Relaxed structures: Ta3Cu

Films of Ta3Cu with (111) faces were cut to different thicknesses. Each has the bulk's composition, and bare surfaces. The in-plane lattice was held at the bulk's, and all atoms relaxed.

Ta3Cu (Pm-3m), relaxed in PBEsol (GPAW):
{"group": "Pm-3m", "cell": {"a": 4.024}, "sites": [["Cu", "1a", 0, 0, 0], ["Ta", "3c", 0, 0.5, 0.5]]}

The (111) surface of Ta3Cu (Pm-3m), 4.6 Å film, relaxed in PBEsol (GPAW):
8
Lattice="5.6907 0 0 -2.8453 4.9283 0 0 0 15.3224" pbc="T T F"
Cu 2.845 1.643 6.516
Ta 0 1.663 6.59
Ta -1.405 4.097 6.59
Ta 1.405 4.097 6.59
Ta 1.44 0.831 8.732
Ta 4.251 0.831 8.732
Ta 2.845 3.266 8.732
Cu 0 3.286 8.807

The (111) surface of Ta3Cu (Pm-3m), 7.0 Å film, relaxed in PBEsol (GPAW):
12
Lattice="5.6907 0 0 -2.8453 4.9283 0 0 0 17.6448" pbc="T T F"
Cu 2.845 1.643 6.556
Ta 0 1.678 6.577
Ta -1.392 4.089 6.577
Ta 1.392 4.089 6.577
Ta 1.423 0.821 8.822
Ta 4.268 0.821 8.822
Cu 0 3.286 8.822
Ta 2.845 3.286 8.822
Cu 0 0 11.088
Ta -1.392 2.482 11.068
Ta 1.392 2.482 11.068
Ta 0 4.893 11.068

The (111) surface of Ta3Cu (Pm-3m), 9.3 Å film, relaxed in PBEsol (GPAW):
16
Lattice="5.6907 0 0 -2.8453 4.9283 0 0 0 19.9672" pbc="T T F"
Cu 2.845 1.643 6.585
Ta 0 1.674 6.552
Ta -1.396 4.091 6.552
Ta 1.396 4.091 6.552
Ta 1.401 0.809 8.846
Ta 4.29 0.809 8.846
Cu 0 3.286 8.805
Ta 2.845 3.311 8.846
Ta -1.401 2.477 11.121
Ta 1.401 2.477 11.121
Ta 0 4.903 11.121
Cu 0 0 11.162
Ta 0 1.612 13.415
Cu 2.845 1.643 13.382
Ta -1.45 4.122 13.415
Ta 1.45 4.122 13.415
